Tetragonal Ca2SrTi2O7 from first principles

This crystal was modelled from Ba2SrHf2O7 (I4/mmm) by replacing Ba by Ca, then replacing Hf by Ti.

How was it computed?
Our DFT code relaxed the cell in r2SCAN, with our DFT code's soft PAW datasets, plane waves to 500 eV, Gaussian smearing of 0.02 eV. That geometry also served for the hybrid HSE06 (our DFT code).

Computing times, on virtual CPUs of a shared AMD EPYC server
Method | k-points | One run
r2SCAN (our DFT code) | 6×6×6 | 40 s on 1 CPU
r2SCAN+D3(BJ) (our DFT code) | 6×6×6 | 21 s on 1 CPU
HSE06 (our DFT code) | 4×4×4 | 47 s on 2 CPUs
Hartree-Fock (our DFT code) | 4×4×4 | 96 s on 2 CPUs
HSE06+BSE (VASP) | 6×6×6 | not given
One run is the wall time to compute the 12-atom cell from scratch, at fixed geometry with those k-points, plus any analysis of its bands, orbitals and charges, which differs between methods. The time of a method with +BSE in its name includes its semilocal bands and screening, but not the run whose gap it borrows.

A machine-learned potential finds that this structure, once disturbed, distorts and gains at least 11 meV per atom. A static permittivity above about 25 can be sensitive to the pseudopotential for Ti. Programs then differ by 10 to 40%, and two that agree can share an error.

Where are the atoms?
The crystal is tetragonal (I4/mmm). Its primitive cell in POSCAR format:
Ca2SrTi2O7
1.0
0 -3.8692 0
-3.8692 0 0
1.9346 -1.9346 -9.7984
O Sr Ca Ti
7 1 2 2
Direct
0.5 0.5 0
0.2998 0.7002 0.4003
0.7002 0.2998 0.5997
0.6013 0.8987 0.7975
0.3987 0.1013 0.2025
0.1013 0.3987 0.7975
0.8987 0.6013 0.2025
0 0 0
0.1854 0.8146 0.6293
0.8146 0.1854 0.3707
0.3975 0.6025 0.205
0.6025 0.3975 0.795

What does the calculation predict?
Band gap (eV): r2SCAN gives 2.26, HSE06 gives 3.35
Formation energy (eV/atom): r2SCAN gives −3.398
Volume per atom (Å³): r2SCAN gives 12.22
Mean static permittivity: r2SCAN gives 268.2

In r2SCAN the gap is indirect; the valence edge is mainly O p; the conduction edge is mainly Ti d. Hartree-Fock typically makes a semiconductor's gap 5.9 eV too wide. Hartree-Fock in our DFT code disagrees on the band gap, giving 12.24 eV. r2SCAN+D3(BJ) in our DFT code disagrees on the mean static permittivity, giving 173.1. Excitons were added by the Bethe-Salpeter equation (HSE06+BSE, in VASP), on r2SCAN bands moved rigidly to the gap of HSE06. In tests, such excitons' binding energies lay 10 to 90% above those of published calculations. The ions are held still. In a polar crystal their screening weakens the real binding, at times severalfold if it is well under 1 eV. The equation's k-mesh and limited bands can put its refractive index 5% off, or 10% near the absorption edge. HSE06's gap is often 1 to 3 eV too narrow in a wide-gap crystal, and about 1 eV in a thin film, which puts the excitons too low by as much, and an index up to 15% too high. In HSE06+BSE, the lowest direct exciton's binding energy is 0.46 eV, the lowest bright exciton's energy is 3.29 eV and the mean refractive index at 589 nm is 2.31. The binding energy counts from the smallest direct gap, and that exciton is bright.

What is known of its stability?
At 0 K, r2SCAN finds no imaginary vibration at the zone centre, though PBEsol in our DFT code finds a vibration that is very soft or unstable.